Relaxed structures: CoAl

Films of CoAl with (001) faces were cut to different thicknesses. Each has the bulk's composition, and bare surfaces. Indices refer to the conventional cell of the ordered crystal (C2/m). The in-plane lattice was held at the bulk's, and all atoms relaxed.

The (001) surface of CoAl (C2/m), 3.9 Å film, spin-polarized, relaxed in PBEsol:
4
Lattice="4.6101 -0.0001 0 -0.8047 2.6024 0 0 0 15.4478" pbc="T T F"
Al 1.791 0.554 6.512
Co 4.125 1.276 7.12
Co 2.201 2.106 8.328
Al 0.73 0.226 8.935

The (001) surface of CoAl (C2/m), 7.8 Å film, spin-polarized, relaxed in PBEsol:
8
Lattice="4.6101 -0.0001 0 -0.8047 2.6024 0 0 0 19.3278" pbc="T T F"
Al 1.807 0.559 6.513
Co 4.162 1.287 7.111
Co 2.204 2.107 8.393
Al 0.722 0.223 8.962
Al 3.06 0.946 10.365
Co 0.773 1.665 10.935
Co 3.425 2.485 12.217
Al 1.975 0.611 12.815

The (001) surface of CoAl (C2/m), 11.6 Å film, spin-polarized, relaxed in PBEsol:
12
Lattice="4.6101 -0.0001 0 -0.8047 2.6024 0 0 0 23.2078" pbc="T T F"
Al 1.807 0.559 6.512
Co 4.157 1.285 7.102
Co 2.204 2.107 8.397
Al 0.722 0.223 8.958
Al 3.082 0.953 10.374
Co 0.807 1.675 10.919
Co 3.431 2.486 12.289
Al 1.961 0.606 12.834
Al -0.29 1.336 14.25
Co 2.034 2.055 14.811
Co 0.886 0.274 16.105
Al 3.235 1 16.695

The (001) surface of CoAl (C2/m), 15.5 Å film, spin-polarized, relaxed in PBEsol:
16
Lattice="4.6101 -0.0001 0 -0.8047 2.6024 0 0 0 27.0878" pbc="T T F"
Al 1.809 0.559 6.514
Co 4.16 1.286 7.103
Co 2.208 2.108 8.398
Al 0.725 0.224 8.959
Al 3.086 0.954 10.378
Co 0.807 1.675 10.918
Co 3.428 2.486 12.294
Al 1.961 0.606 12.832
Al -0.268 1.343 14.255
Co 2.07 2.066 14.794
Co 0.886 0.274 16.17
Al 3.217 0.995 16.71
Al 0.968 1.725 18.129
Co 3.29 2.443 18.69
Co 2.143 0.663 19.984
Al -0.116 1.39 20.574
